LiCu4BiO4 (C2)

The starting structure is that of Ag2PbO2 (C2/c), with Ag replaced by Cu and Pb replaced by equal parts of Li and Bi in one ordered arrangement.

How was it computed?
We optimised the atoms and lattice with plane-wave PBEsol in VASP, keeping the symmetry. For comparison we relaxed it with the machine-learned potential MACE-MPA-0.

Computing times, on virtual CPUs of a shared server
Method | k-points | One run
PBEsol (VASP) | 5×5×6 | 4.3 min on 1 CPU
MACE-MPA-0 | n/a | under 1 s on 1 CPU
One run is the wall time to compute the 10-atom cell from scratch, at fixed geometry with those k-points, plus any analysis of its bands, orbitals and charges, which differs between methods.

Spin-orbit coupling is left out of the properties listed below, though the crystal holds Bi.

Where are the atoms?
The crystal is monoclinic, C2 (No. 5), with a = 7.855 Å, b = 7.997 Å, c = 5.563 Å, β = 130.9°. Its sites are Li 2b (0, 0.939, 1/2); O 4c (0.227, 0.064, 0.528), 4c (0.314, 0.423, 0.015); Cu 4c (0.016, 0.491, 0.763), 4c (0.231, 0.742, 0.228); Bi 2a (0, 0.121, 0). Li has 4 O at 1.96 to 2.06 Å; Bi has 4 O at 2.20 to 2.27 Å.

What is known of its stability?
At 0 K, PBEsol finds no imaginary vibration at the zone centre.

What does the calculation predict?
Property | PBEsol | MACE-MPA-0
Band gap (eV) | 0.83 | n/a
Formation energy (eV/atom) | −0.867 | −0.935
Volume per atom (Å³) | 13.21 | 14.19
Bulk modulus (GPa) | 64 | 50
Harmonic-mean electron mass (m_e) | 0.936 | n/a
Harmonic-mean hole mass (m_e) | 1.49 | n/a
Shear modulus (GPa) | 20 | 16
Highest TO phonon at Γ (cm⁻¹) | 609 | 577

In PBEsol the gap is indirect; the valence edge is mainly Cu d; the conduction edge is mainly Cu d and Bi p.